Relaxed structures: Mg4TiPt5

Films of Mg4TiPt5 with (110) faces were cut to different thicknesses. Each has the bulk's composition, and bare surfaces. The in-plane lattice was held at the bulk's, and all atoms relaxed.

Mg4TiPt5 (P4/mmm), relaxed in PBEsol:
{"group": "P4/mmm", "cell": {"a": 2.923, "c": 17.951}, "sites": [["Mg", "2g", 0, 0, 0.2024], ["Mg", "2g", 0, 0, 0.4006], ["Pt", "1d", 0.5, 0.5, 0.5], ["Pt", "2h", 0.5, 0.5, 0.0967], ["Pt", "2h", 0.5, 0.5, 0.3009], ["Ti", "1a", 0, 0, 0]]}

The (110) surface of Mg4TiPt5 (P4/mmm), 4.1 Å film, relaxed in r2SCAN:
20
Lattice="17.5672 0 0 0 4.2076 0 0 0 15.0669" pbc="T T F"
Mg 3.406 2.104 6.29
Mg 6.92 2.104 6.333
Mg 10.648 2.104 6.333
Mg 14.161 2.104 6.29
Ti 0 2.104 6.391
Pt 1.522 0 6.585
Pt 16.045 0 6.585
Pt 5.1 0 6.67
Pt 8.784 0 6.739
Pt 12.468 0 6.67
Pt 8.784 2.104 8.328
Pt 5.1 2.104 8.397
Pt 12.468 2.104 8.397
Pt 1.522 2.104 8.482
Pt 16.045 2.104 8.482
Ti 0 0 8.676
Mg 6.92 0 8.734
Mg 10.648 0 8.734
Mg 3.406 0 8.777
Mg 14.161 0 8.777

The (110) surface of Mg4TiPt5 (P4/mmm), 4.1 Å film, relaxed in PBEsol:
20
Lattice="17.951 0 0 0 4.1336 0 0 0 15.0669" pbc="T T F"
Mg 3.484 2.067 6.304
Mg 7.117 2.067 6.311
Mg 10.834 2.067 6.311
Mg 14.467 2.067 6.304
Ti 0 2.067 6.393
Pt 1.532 0 6.589
Pt 16.419 0 6.589
Pt 5.257 0 6.701
Pt 8.976 0 6.723
Pt 12.694 0 6.701
Pt 8.976 2.067 8.344
Pt 5.257 2.067 8.366
Pt 12.694 2.067 8.366
Pt 1.532 2.067 8.478
Pt 16.419 2.067 8.478
Ti 0 0 8.674
Mg 3.484 0 8.763
Mg 7.117 0 8.756
Mg 10.834 0 8.756
Mg 14.467 0 8.763

The (110) surface of Mg4TiPt5 (P4/mmm), 6.2 Å film, relaxed in r2SCAN:
30
Lattice="17.5672 0 0 0 4.2076 0 0 0 17.1338" pbc="T T F"
Ti 0 2.104 6.258
Mg 3.401 2.104 6.272
Mg 14.166 2.104 6.272
Mg 6.958 2.104 6.368
Mg 10.609 2.104 6.368
Pt 1.526 0 6.515
Pt 16.041 0 6.515
Pt 5.136 0 6.662
Pt 8.784 0 6.695
Pt 12.432 0 6.662
Ti 0 0 8.567
Mg 3.335 0 8.567
Mg 6.943 0 8.567
Mg 10.624 0 8.567
Mg 14.232 0 8.567
Pt 1.515 2.104 8.567
Pt 5.114 2.104 8.567
Pt 8.784 2.104 8.567
Pt 12.453 2.104 8.567
Pt 16.053 2.104 8.567
Pt 8.784 0 10.439
Pt 5.136 0 10.472
Pt 12.432 0 10.472
Pt 1.526 0 10.619
Pt 16.041 0 10.619
Mg 6.958 2.104 10.766
Mg 10.609 2.104 10.766
Ti 0 2.104 10.876
Mg 3.401 2.104 10.861
Mg 14.166 2.104 10.861

The (110) surface of Mg4TiPt5 (P4/mmm), 6.2 Å film, relaxed in PBEsol:
30
Lattice="17.951 0 0 0 4.1336 0 0 0 17.1338" pbc="T T F"
Ti 0 2.067 6.272
Mg 3.458 2.067 6.282
Mg 14.493 2.067 6.282
Mg 7.113 2.067 6.365
Mg 10.838 2.067 6.365
Pt 1.538 0 6.529
Pt 16.413 0 6.529
Pt 5.245 0 6.714
Pt 8.976 0 6.722
Pt 12.706 0 6.714
Ti 0 0 8.567
Mg 3.375 0 8.567
Mg 7.106 0 8.567
Mg 10.845 0 8.567
Mg 14.576 0 8.567
Pt 1.516 2.067 8.567
Pt 5.231 2.067 8.567
Pt 8.976 2.067 8.567
Pt 12.72 2.067 8.567
Pt 16.435 2.067 8.567
Pt 5.245 0 10.42
Pt 8.976 0 10.412
Pt 12.706 0 10.42
Pt 1.538 0 10.605
Pt 16.413 0 10.605
Mg 7.113 2.067 10.768
Mg 10.838 2.067 10.768
Ti 0 2.067 10.862
Mg 3.458 2.067 10.851
Mg 14.493 2.067 10.851

The (110) surface of Mg4TiPt5 (P4/mmm), 8.3 Å film, relaxed in r2SCAN:
40
Lattice="17.5672 0 0 0 4.2076 0 0 0 19.2007" pbc="T T F"
Ti 0 2.104 6.198
Mg 3.416 2.104 6.214
Mg 14.151 2.104 6.214
Mg 6.975 2.104 6.347
Mg 10.593 2.104 6.347
Pt 1.537 0 6.477
Pt 16.03 0 6.477
Pt 5.162 0 6.639
Pt 12.405 0 6.639
Pt 8.784 0 6.698
Ti 0 0 8.475
Mg 3.385 0 8.545
Mg 14.182 0 8.545
Pt 1.535 2.104 8.519
Pt 5.161 2.104 8.546
Pt 12.406 2.104 8.546
Pt 16.033 2.104 8.519
Mg 6.956 0 8.588
Mg 10.612 0 8.588
Pt 8.784 2.104 8.565
Pt 8.784 0 10.636
Mg 6.956 2.104 10.612
Mg 10.612 2.104 10.612
Pt 1.535 0 10.682
Pt 5.161 0 10.655
Pt 12.406 0 10.655
Pt 16.033 0 10.682
Ti 0 2.104 10.725
Mg 3.385 2.104 10.656
Mg 14.182 2.104 10.656
Pt 8.784 2.104 12.503
Pt 5.162 2.104 12.562
Pt 12.405 2.104 12.562
Pt 1.537 2.104 12.724
Pt 16.03 2.104 12.724
Mg 6.975 0 12.854
Mg 10.593 0 12.854
Ti 0 0 13.003
Mg 3.416 0 12.987
Mg 14.151 0 12.987

The (110) surface of Mg4TiPt5 (P4/mmm), 8.3 Å film, relaxed in PBEsol:
40
Lattice="17.951 0 0 0 4.1336 0 0 0 19.2007" pbc="T T F"
Ti 0 2.067 6.226
Mg 3.479 2.067 6.236
Mg 14.472 2.067 6.236
Mg 7.128 2.067 6.353
Mg 10.823 2.067 6.353
Pt 1.553 0 6.511
Pt 16.398 0 6.511
Pt 5.278 0 6.686
Pt 8.976 0 6.729
Pt 12.673 0 6.686
Ti 0 0 8.486
Mg 3.447 0 8.55
Mg 14.504 0 8.55
Pt 1.557 2.067 8.535
Pt 16.394 2.067 8.535
Mg 7.113 0 8.595
Mg 10.838 0 8.595
Pt 5.272 2.067 8.562
Pt 8.976 2.067 8.575
Pt 12.679 2.067 8.562
Pt 5.272 0 10.639
Pt 8.976 0 10.626
Pt 12.679 0 10.639
Mg 7.113 2.067 10.606
Mg 10.838 2.067 10.606
Pt 1.557 0 10.666
Pt 16.394 0 10.666
Ti 0 2.067 10.715
Mg 3.447 2.067 10.651
Mg 14.504 2.067 10.651
Pt 5.278 2.067 12.515
Pt 8.976 2.067 12.472
Pt 12.673 2.067 12.515
Pt 1.553 2.067 12.689
Pt 16.398 2.067 12.689
Mg 7.128 0 12.848
Mg 10.823 0 12.848
Ti 0 0 12.975
Mg 3.479 0 12.964
Mg 14.472 0 12.964
